Relaxed structures: PdSn

Films of PdSn with (001) faces were cut to different thicknesses. Each has the bulk's composition, and bare surfaces. The in-plane lattice was held at the bulk's, and all atoms relaxed.

The (001) surface of PdSn (Pnma), 6.3 Å film, relaxed in PBEsol (VASP):
8
Lattice="6.1288 0 0 0 3.9321 0 0 0 18.0912" pbc="T T F"
Sn 4.124 0.983 6.587
Pd 5.804 2.949 7.33
Pd 3.002 2.949 8.001
Sn 1.188 0.983 8.194
Sn 4.941 2.949 9.897
Pd 3.126 0.983 10.09
Pd 0.324 0.983 10.761
Sn 2.005 2.949 11.504

The (001) surface of PdSn (Pnma), 9.4 Å film, relaxed in PBEsol (VASP):
12
Lattice="6.1288 0 0 0 3.9321 0 0 0 21.2408" pbc="T T F"
Sn 4.162 0.983 6.537
Pd 5.917 2.949 7.263
Pd 3.049 2.949 7.965
Sn 1.217 0.983 8.323
Sn 5.004 2.949 9.76
Pd 3.187 0.983 10.189
Pd 0.122 0.983 11.051
Sn 1.939 2.949 11.481
Sn 4.281 0.983 12.918
Pd 6.113 2.949 13.275
Pd 2.853 2.949 13.978
Sn 1.098 0.983 14.703

The (001) surface of PdSn (Pnma), 12.6 Å film, relaxed in PBEsol (VASP):
16
Lattice="6.1288 0 0 0 3.9321 0 0 0 24.3904" pbc="T T F"
Sn 4.085 0.983 6.581
Pd 5.838 2.949 7.24
Pd 2.944 2.949 7.974
Sn 1.12 0.983 8.319
Sn 4.911 2.949 9.734
Pd 3.07 0.983 10.21
Pd 0.083 0.983 11.002
Sn 1.897 2.949 11.602
Sn 4.231 0.983 12.789
Pd 6.046 2.949 13.389
Pd 3.058 2.949 14.181
Sn 1.218 0.983 14.657
Sn 5.008 2.949 16.071
Pd 3.185 0.983 16.416
Pd 0.291 0.983 17.15
Sn 2.043 2.949 17.809
